Relaxed structures: WO3

A uniaxial stress strained WO3 along [100]. Positive strain is tensile. The atoms and the rest of the lattice relaxed, so that the only stress is the imposed one.

WO3 (Pbcm), relaxed in HSE06 (our DFT code):
{"group": "Pbcm", "cell": {"a": 3.905, "b": 7.663, "c": 7.421}, "sites": [["O", "4a", 0, 0, 0], ["O", "4d", 0.0082, 0.2405, 0.75], ["O", "4d", 0.4926, 0.5139, 0.25], ["W", "4d", 0.0615, 0.0307, 0.25]]}

WO3 (Pbcm), relaxed in PBEsol (our DFT code):
{"group": "Pbcm", "cell": {"a": 3.886, "b": 7.658, "c": 7.476}, "sites": [["O", "4a", 0, 0, 0], ["O", "4d", 0.0061, 0.2405, 0.75], ["O", "4d", 0.4892, 0.5116, 0.25], ["W", "4d", 0.0562, 0.0273, 0.25]]}

WO3 (Pbcm), relaxed in r2SCAN+SOC (our DFT code):
{"group": "Pbcm", "cell": {"a": 3.907, "b": 7.662, "c": 7.448}, "sites": [["O", "4a", 0, 0, 0], ["O", "4d", 0.0075, 0.2403, 0.75], ["O", "4d", 0.4906, 0.5128, 0.25], ["W", "4d", 0.0609, 0.0293, 0.25]]}

WO3 (Pbcm), relaxed in WC (SIESTA):
{"group": "Pbcm", "cell": {"a": 3.885, "b": 7.638, "c": 7.497}, "sites": [["O", "4a", 0, 0, 0], ["O", "4d", 0.0058, 0.2402, 0.75], ["O", "4d", 0.4852, 0.5102, 0.25], ["W", "4d", 0.0574, 0.025, 0.25]]}

WO3 (Pbcm), -1.5% uniaxial strain along [100], relaxed in HSE06 (our DFT code):
{"group": "Pbcm", "cell": {"a": 3.843, "b": 7.731, "c": 7.432}, "sites": [["O", "4a", 0, 0, 0], ["O", "4d", 0.0085, 0.7414, 0.75], ["O", "4d", 0.4911, 0.0118, 0.25], ["W", "4d", 0.053, 0.5328, 0.25]]}

WO3 (Pbcm), -1.5% uniaxial strain along [100], relaxed in PBEsol (our DFT code):
{"group": "Pbcm", "cell": {"a": 3.831, "b": 7.716, "c": 7.488}, "sites": [["O", "4a", 0, 0, 0], ["O", "4d", 0.0064, 0.7411, 0.75], ["O", "4d", 0.4891, 0.0094, 0.25], ["W", "4d", 0.0467, 0.5294, 0.25]]}

WO3 (Pbcm), -1.5% uniaxial strain along [100], relaxed in r2SCAN (our DFT code):
{"group": "Pbcm", "cell": {"a": 3.847, "b": 7.737, "c": 7.462}, "sites": [["O", "4a", 0, 0, 0], ["O", "4d", 0.0077, 0.741, 0.75], ["O", "4d", 0.4898, 0.0109, 0.25], ["W", "4d", 0.052, 0.5318, 0.25]]}

WO3 (Pbcm), -1.5% uniaxial strain along [100], relaxed in WC (SIESTA):
{"group": "Pbcm", "cell": {"a": 3.826, "b": 7.705, "c": 7.509}, "sites": [["O", "4a", 0, 0, 0], ["O", "4d", 0.0055, 0.7405, 0.75], ["O", "4d", 0.4862, 0.0083, 0.25], ["W", "4d", 0.0462, 0.5279, 0.25]]}

WO3 (Pbcm), -0.75% uniaxial strain along [100], relaxed in HSE06 (our DFT code):
{"group": "Pbcm", "cell": {"a": 3.872, "b": 7.696, "c": 7.428}, "sites": [["O", "4a", 0, 0, 0], ["O", "4d", 0.0083, 0.7409, 0.25], ["O", "4d", 0.4917, 0.0129, 0.75], ["W", "4d", 0.0573, 0.5318, 0.75]]}

WO3 (Pbcm), -0.75% uniaxial strain along [100], relaxed in PBEsol (our DFT code):
{"group": "Pbcm", "cell": {"a": 3.86, "b": 7.676, "c": 7.483}, "sites": [["O", "4a", 0, 0, 0], ["O", "4d", 0.0061, 0.7407, 0.25], ["O", "4d", 0.4886, 0.0107, 0.75], ["W", "4d", 0.0526, 0.5281, 0.75]]}

WO3 (Pbcm), -0.75% uniaxial strain along [100], relaxed in r2SCAN (our DFT code):
{"group": "Pbcm", "cell": {"a": 3.877, "b": 7.703, "c": 7.456}, "sites": [["O", "4a", 0, 0, 0], ["O", "4d", 0.0076, 0.7406, 0.25], ["O", "4d", 0.49, 0.0122, 0.75], ["W", "4d", 0.0566, 0.5308, 0.75]]}

WO3 (Pbcm), -0.75% uniaxial strain along [100], relaxed in WC (SIESTA):
{"group": "Pbcm", "cell": {"a": 3.855, "b": 7.67, "c": 7.503}, "sites": [["O", "4a", 0, 0, 0], ["O", "4d", 0.0058, 0.74, 0.25], ["O", "4d", 0.4854, 0.0098, 0.75], ["W", "4d", 0.0524, 0.5268, 0.75]]}

WO3 (Pbcm), +0.75% uniaxial strain along [100], relaxed in HSE06 (our DFT code):
{"group": "Pbcm", "cell": {"a": 3.93, "b": 7.635, "c": 7.42}, "sites": [["O", "4a", 0, 0, 0], ["O", "4d", 0.0083, 0.2402, 0.75], ["O", "4d", 0.4935, 0.5144, 0.25], ["W", "4d", 0.0645, 0.0297, 0.25]]}

WO3 (Pbcm), +0.75% uniaxial strain along [100], relaxed in PBEsol (our DFT code):
{"group": "Pbcm", "cell": {"a": 3.919, "b": 7.633, "c": 7.467}, "sites": [["O", "4a", 0, 0, 0], ["O", "4d", 0.0062, 0.2403, 0.75], ["O", "4d", 0.4899, 0.5125, 0.25], ["W", "4d", 0.0606, 0.0264, 0.25]]}

WO3 (Pbcm), +0.75% uniaxial strain along [100], relaxed in r2SCAN (our DFT code):
{"group": "Pbcm", "cell": {"a": 3.935, "b": 7.642, "c": 7.447}, "sites": [["O", "4a", 0, 0, 0], ["O", "4d", 0.0076, 0.2401, 0.75], ["O", "4d", 0.4914, 0.5134, 0.25], ["W", "4d", 0.0643, 0.0284, 0.25]]}

WO3 (Pbcm), +0.75% uniaxial strain along [100], relaxed in WC (SIESTA):
{"group": "Pbcm", "cell": {"a": 3.913, "b": 7.613, "c": 7.493}, "sites": [["O", "4a", 0, 0, 0], ["O", "4d", 0.0057, 0.2404, 0.75], ["O", "4d", 0.4858, 0.5105, 0.25], ["W", "4d", 0.0613, 0.0235, 0.25]]}

WO3 (Pbcm), +1.5% uniaxial strain along [100], relaxed in HSE06 (our DFT code):
{"group": "Pbcm", "cell": {"a": 3.96, "b": 7.614, "c": 7.413}, "sites": [["O", "4a", 0, 0, 0], ["O", "4d", 0.0081, 0.2402, 0.75], ["O", "4d", 0.4948, 0.5148, 0.25], ["W", "4d", 0.0674, 0.0288, 0.25]]}

WO3 (Pbcm), +1.5% uniaxial strain along [100], relaxed in PBEsol (our DFT code):
{"group": "Pbcm", "cell": {"a": 3.948, "b": 7.604, "c": 7.465}, "sites": [["O", "4a", 0, 0, 0], ["O", "4d", 0.0061, 0.2404, 0.75], ["O", "4d", 0.4908, 0.5126, 0.25], ["W", "4d", 0.0641, 0.0248, 0.25]]}

WO3 (Pbcm), +1.5% uniaxial strain along [100], relaxed in r2SCAN (our DFT code):
{"group": "Pbcm", "cell": {"a": 3.965, "b": 7.62, "c": 7.441}, "sites": [["O", "4a", 0, 0, 0], ["O", "4d", 0.0075, 0.24, 0.75], ["O", "4d", 0.4925, 0.514, 0.25], ["W", "4d", 0.0674, 0.0274, 0.25]]}

WO3 (Pbcm), +1.5% uniaxial strain along [100], relaxed in r2SCAN+SOC (our DFT code):
{"group": "Pbcm", "cell": {"a": 3.966, "b": 7.61, "c": 7.438}, "sites": [["O", "4a", 0, 0, 0], ["O", "4d", 0.0074, 0.2401, 0.75], ["O", "4d", 0.4925, 0.5138, 0.25], ["W", "4d", 0.0678, 0.027, 0.25]]}

WO3 (Pbcm), +1.5% uniaxial strain along [100], relaxed in WC (SIESTA):
{"group": "Pbcm", "cell": {"a": 3.942, "b": 7.592, "c": 7.485}, "sites": [["O", "4a", 0, 0, 0], ["O", "4d", 0.0056, 0.2403, 0.75], ["O", "4d", 0.4865, 0.5111, 0.25], ["W", "4d", 0.0649, 0.0225, 0.25]]}

WO3 (Pbcm), +1.5% uniaxial strain along [100], other dimensions held, relaxed in HSE06 (our DFT code):
{"group": "Pbcm", "cell": {"a": 3.96, "b": 7.667, "c": 7.423}, "sites": [["O", "4a", 0, 0, 0], ["O", "4d", 0.0085, 0.2408, 0.75], ["O", "4d", 0.4963, 0.515, 0.25], ["W", "4d", 0.0655, 0.0303, 0.25]]}

WO3 (Pbcm), +1.5% uniaxial strain along [100], other dimensions held, relaxed in PBEsol (our DFT code):
{"group": "Pbcm", "cell": {"a": 3.948, "b": 7.656, "c": 7.475}, "sites": [["O", "4a", 0, 0, 0], ["O", "4d", 0.0063, 0.2405, 0.75], ["O", "4d", 0.4923, 0.513, 0.25], ["W", "4d", 0.0621, 0.0266, 0.25]]}

WO3 (Pbcm), +1.5% uniaxial strain along [100], other dimensions held, relaxed in r2SCAN (our DFT code):
{"group": "Pbcm", "cell": {"a": 3.965, "b": 7.675, "c": 7.451}, "sites": [["O", "4a", 0, 0, 0], ["O", "4d", 0.0079, 0.2405, 0.75], ["O", "4d", 0.4941, 0.5141, 0.25], ["W", "4d", 0.0652, 0.0291, 0.25]]}

WO3 (Pbcm), +1.5% uniaxial strain along [100], other dimensions held, relaxed in WC (SIESTA):
{"group": "Pbcm", "cell": {"a": 3.942, "b": 7.639, "c": 7.497}, "sites": [["O", "4a", 0, 0, 0], ["O", "4d", 0.0059, 0.2406, 0.75], ["O", "4d", 0.4882, 0.5111, 0.25], ["W", "4d", 0.0626, 0.0241, 0.25]]}
